Relaxed structures: IrPtSn4

Biaxial strain was applied to IrPtSn4 in the (001) plane. Positive strain is tensile. The atoms and the rest of the lattice relaxed, so that the only stress is the imposed one.

IrPtSn4 (P4/mmm), relaxed in SG4 (VASP):
{"group": "P4/mmm", "cell": {"a": 4.515, "c": 6.37}, "sites": [["Ir", "1a", 0, 0, 0], ["Pt", "1d", 0.5, 0.5, 0.5], ["Sn", "4i", 0, 0.5, 0.2459]]}

IrPtSn4 (P4/mmm), relaxed in LDA (Quantum ESPRESSO):
{"group": "P4/mmm", "cell": {"a": 4.476, "c": 6.351}, "sites": [["Ir", "1a", 0, 0, 0], ["Pt", "1d", 0.5, 0.5, 0.5], ["Sn", "4i", 0, 0.5, 0.2461]]}

IrPtSn4 (P4/mmm), -1.6% biaxial strain in the (001) plane, relaxed in r2SCAN (our DFT code):
{"group": "P4/mmm", "cell": {"a": 4.465, "c": 6.526}, "sites": [["Ir", "1a", 0, 0, 0], ["Pt", "1d", 0.5, 0.5, 0.5], ["Sn", "4i", 0, 0.5, 0.2455]]}

IrPtSn4 (P4/mmm), -1.6% biaxial strain in the (001) plane, relaxed in PBEsol (our DFT code):
{"group": "P4/mmm", "cell": {"a": 4.448, "c": 6.5}, "sites": [["Ir", "1a", 0, 0, 0], ["Pt", "1d", 0.5, 0.5, 0.5], ["Sn", "4i", 0, 0.5, 0.2456]]}

IrPtSn4 (P4/mmm), -1.6% biaxial strain in the (001) plane, relaxed in SG4 (VASP):
{"group": "P4/mmm", "cell": {"a": 4.442, "c": 6.49}, "sites": [["Ir", "1a", 0, 0, 0], ["Pt", "1d", 0.5, 0.5, 0.5], ["Sn", "4i", 0, 0.5, 0.2457]]}

IrPtSn4 (P4/mmm), -1.6% biaxial strain in the (001) plane, relaxed in r2SCAN+SOC (our DFT code):
{"group": "P4/mmm", "cell": {"a": 4.454, "c": 6.539}, "sites": [["Ir", "1a", 0, 0, 0], ["Pt", "1d", 0.5, 0.5, 0.5], ["Sn", "4i", 0, 0.5, 0.246]]}

IrPtSn4 (P4/mmm), -1.6% biaxial strain in the (001) plane, relaxed in LDA (SIESTA):
{"group": "P4/mmm", "cell": {"a": 4.432, "c": 6.513}, "sites": [["Ir", "1a", 0, 0, 0], ["Pt", "1d", 0.5, 0.5, 0.5], ["Sn", "4i", 0, 0.5, 0.2458]]}

IrPtSn4 (P4/mmm), -0.8% biaxial strain in the (001) plane, relaxed in r2SCAN (our DFT code):
{"group": "P4/mmm", "cell": {"a": 4.501, "c": 6.476}, "sites": [["Ir", "1a", 0, 0, 0], ["Pt", "1d", 0.5, 0.5, 0.5], ["Sn", "4i", 0, 0.5, 0.2456]]}

IrPtSn4 (P4/mmm), -0.8% biaxial strain in the (001) plane, relaxed in PBEsol (our DFT code):
{"group": "P4/mmm", "cell": {"a": 4.484, "c": 6.449}, "sites": [["Ir", "1a", 0, 0, 0], ["Pt", "1d", 0.5, 0.5, 0.5], ["Sn", "4i", 0, 0.5, 0.2457]]}

IrPtSn4 (P4/mmm), -0.8% biaxial strain in the (001) plane, relaxed in SG4 (VASP):
{"group": "P4/mmm", "cell": {"a": 4.478, "c": 6.438}, "sites": [["Ir", "1a", 0, 0, 0], ["Pt", "1d", 0.5, 0.5, 0.5], ["Sn", "4i", 0, 0.5, 0.2458]]}

IrPtSn4 (P4/mmm), -0.8% biaxial strain in the (001) plane, relaxed in r2SCAN+SOC (our DFT code):
{"group": "P4/mmm", "cell": {"a": 4.49, "c": 6.485}, "sites": [["Ir", "1a", 0, 0, 0], ["Pt", "1d", 0.5, 0.5, 0.5], ["Sn", "4i", 0, 0.5, 0.2461]]}

IrPtSn4 (P4/mmm), -0.8% biaxial strain in the (001) plane, relaxed in LDA (SIESTA):
{"group": "P4/mmm", "cell": {"a": 4.468, "c": 6.44}, "sites": [["Ir", "1a", 0, 0, 0], ["Pt", "1d", 0.5, 0.5, 0.5], ["Sn", "4i", 0, 0.5, 0.2457]]}

IrPtSn4 (P4/mmm), +0.8% biaxial strain in the (001) plane, relaxed in r2SCAN (our DFT code):
{"group": "P4/mmm", "cell": {"a": 4.574, "c": 6.358}, "sites": [["Ir", "1a", 0, 0, 0], ["Pt", "1d", 0.5, 0.5, 0.5], ["Sn", "4i", 0, 0.5, 0.2457]]}

IrPtSn4 (P4/mmm), +0.8% biaxial strain in the (001) plane, relaxed in PBEsol (our DFT code):
{"group": "P4/mmm", "cell": {"a": 4.556, "c": 6.332}, "sites": [["Ir", "1a", 0, 0, 0], ["Pt", "1d", 0.5, 0.5, 0.5], ["Sn", "4i", 0, 0.5, 0.2459]]}

IrPtSn4 (P4/mmm), +0.8% biaxial strain in the (001) plane, relaxed in SG4 (VASP):
{"group": "P4/mmm", "cell": {"a": 4.551, "c": 6.322}, "sites": [["Ir", "1a", 0, 0, 0], ["Pt", "1d", 0.5, 0.5, 0.5], ["Sn", "4i", 0, 0.5, 0.246]]}

IrPtSn4 (P4/mmm), +0.8% biaxial strain in the (001) plane, relaxed in r2SCAN+SOC (our DFT code):
{"group": "P4/mmm", "cell": {"a": 4.562, "c": 6.365}, "sites": [["Ir", "1a", 0, 0, 0], ["Pt", "1d", 0.5, 0.5, 0.5], ["Sn", "4i", 0, 0.5, 0.246]]}

IrPtSn4 (P4/mmm), +0.8% biaxial strain in the (001) plane, relaxed in LDA (SIESTA):
{"group": "P4/mmm", "cell": {"a": 4.54, "c": 6.326}, "sites": [["Ir", "1a", 0, 0, 0], ["Pt", "1d", 0.5, 0.5, 0.5], ["Sn", "4i", 0, 0.5, 0.2458]]}

IrPtSn4 (P4/mmm), +1.6% biaxial strain in the (001) plane, relaxed in r2SCAN (our DFT code):
{"group": "P4/mmm", "cell": {"a": 4.61, "c": 6.306}, "sites": [["Ir", "1a", 0, 0, 0], ["Pt", "1d", 0.5, 0.5, 0.5], ["Sn", "4i", 0, 0.5, 0.2459]]}

IrPtSn4 (P4/mmm), +1.6% biaxial strain in the (001) plane, relaxed in PBEsol (our DFT code):
{"group": "P4/mmm", "cell": {"a": 4.592, "c": 6.286}, "sites": [["Ir", "1a", 0, 0, 0], ["Pt", "1d", 0.5, 0.5, 0.5], ["Sn", "4i", 0, 0.5, 0.246]]}

IrPtSn4 (P4/mmm), +1.6% biaxial strain in the (001) plane, relaxed in SG4 (VASP):
{"group": "P4/mmm", "cell": {"a": 4.587, "c": 6.273}, "sites": [["Ir", "1a", 0, 0, 0], ["Pt", "1d", 0.5, 0.5, 0.5], ["Sn", "4i", 0, 0.5, 0.2461]]}

IrPtSn4 (P4/mmm), +1.6% biaxial strain in the (001) plane, relaxed in LDA (Quantum ESPRESSO):
{"group": "P4/mmm", "cell": {"a": 4.548, "c": 6.24}, "sites": [["Ir", "1a", 0, 0, 0], ["Pt", "1d", 0.5, 0.5, 0.5], ["Sn", "4i", 0, 0.5, 0.2462]]}

IrPtSn4 (P4/mmm), +1.6% biaxial strain in the (001) plane, relaxed in r2SCAN+SOC (our DFT code):
{"group": "P4/mmm", "cell": {"a": 4.598, "c": 6.316}, "sites": [["Ir", "1a", 0, 0, 0], ["Pt", "1d", 0.5, 0.5, 0.5], ["Sn", "4i", 0, 0.5, 0.246]]}

IrPtSn4 (P4/mmm), +1.6% biaxial strain in the (001) plane, other dimensions held, relaxed in r2SCAN (our DFT code):
{"group": "P4/mmm", "cell": {"a": 4.61, "c": 6.408}, "sites": [["Ir", "1a", 0, 0, 0], ["Pt", "1d", 0.5, 0.5, 0.5], ["Sn", "4i", 0, 0.5, 0.2455]]}

IrPtSn4 (P4/mmm), +1.6% biaxial strain in the (001) plane, other dimensions held, relaxed in PBEsol (our DFT code):
{"group": "P4/mmm", "cell": {"a": 4.592, "c": 6.38}, "sites": [["Ir", "1a", 0, 0, 0], ["Pt", "1d", 0.5, 0.5, 0.5], ["Sn", "4i", 0, 0.5, 0.2456]]}

IrPtSn4 (P4/mmm), +1.6% biaxial strain in the (001) plane, other dimensions held, relaxed in SG4 (VASP):
{"group": "P4/mmm", "cell": {"a": 4.587, "c": 6.372}, "sites": [["Ir", "1a", 0, 0, 0], ["Pt", "1d", 0.5, 0.5, 0.5], ["Sn", "4i", 0, 0.5, 0.2457]]}

IrPtSn4 (P4/mmm), +1.6% biaxial strain in the (001) plane, other dimensions held, relaxed in r2SCAN+SOC (our DFT code):
{"group": "P4/mmm", "cell": {"a": 4.598, "c": 6.426}, "sites": [["Ir", "1a", 0, 0, 0], ["Pt", "1d", 0.5, 0.5, 0.5], ["Sn", "4i", 0, 0.5, 0.2456]]}

IrPtSn4 (P4/mmm), +1.6% biaxial strain in the (001) plane, other dimensions held, relaxed in LDA (SIESTA):
{"group": "P4/mmm", "cell": {"a": 4.576, "c": 6.384}, "sites": [["Ir", "1a", 0, 0, 0], ["Pt", "1d", 0.5, 0.5, 0.5], ["Sn", "4i", 0, 0.5, 0.2455]]}
